AgAlSnS4 (C2)

AgAlSnS4 was modelled from AgAlGeS4 (I-4) by rearranging the Al and Ag atoms into a pattern of space group C2, then replacing Ge by Sn.

Structure relaxed by HSE06 in the program VASP. Relaxed separately: r2SCAN (VASP) and the machine-learned potential PET-OMAD-S.

Computing times, on virtual CPUs of a shared Intel Xeon server
Method | k-points | One run
HSE06 (VASP) | 2×2×1 | 5.3 min on 12 CPUs
r2SCAN (VASP) | 3×3×2 | 5.2 min on 4 CPUs
rSCAN (VASP) | 3×3×2 | 6.6 min on 2 CPUs
LMBJ (VASP) | 3×3×2 | 8.9 min on 2 CPUs
HSEsol (VASP) | 2×2×1 | 2.9 min on 12 CPUs
PET-OMAD-S | n/a | under 1 s on 1 CPU
One run is the wall time to compute the 21-atom cell from scratch, at fixed geometry with those k-points, plus any analysis of its bands, orbitals and charges, which differs between methods. Semilocal runs correct the energies, forces and stresses of HSE06 (VASP) for a coarse k-mesh, and a single run's time leaves them out.

The formation energy's elemental references include the S8 molecule. The HSE06 k-mesh is coarse, which can put its gap about 0.1 eV off.

data_AgAlSnS4
_symmetry_space_group_name_H-M 'C2'
_symmetry_Int_Tables_number 5
_cell_length_a 8.014
_cell_length_b 10.655
_cell_length_c 12.581
_cell_angle_alpha 90
_cell_angle_beta 108.5
_cell_angle_gamma 90
loop_
_atom_site_label
_atom_site_fract_x
_atom_site_fract_y
_atom_site_fract_z
Al1 0.1727 0.6615 0.3246
Ag1 0 0.174 0
S1 0.4431 0.0426 0.3321
S2 0.0936 0.0431 0.6684
S3 0.2658 0.0379 0.0007
S4 0.2681 0.3002 0.5333
S5 0.0602 0.2982 0.1759
S6 0.0617 0.7804 0.1586
Sn1 0 0.4192 0.5
Sn2 0.2999 0.4121 0.1669
Ag2 0.193 0.1761 0.3512
Al2 0 0.6523 0

Property | Method and value
Band gap (eV) | HSE06 gives 2.06, r2SCAN gives 1.29
Formation energy (eV/atom) | HSE06 gives −0.614, r2SCAN gives −0.660, PET-OMAD-S gives −0.538
Volume per atom (Å³) | HSE06 gives 24.25, r2SCAN gives 23.93, PET-OMAD-S gives 23.02
Bulk modulus (GPa) | PET-OMAD-S gives 32

In HSE06 the gap is direct; the valence edge is mainly S p and Ag d; the conduction edge is mainly S p, S s and Sn s.

At 0 K, PET-OMAD-S finds no imaginary vibration at the zone centre.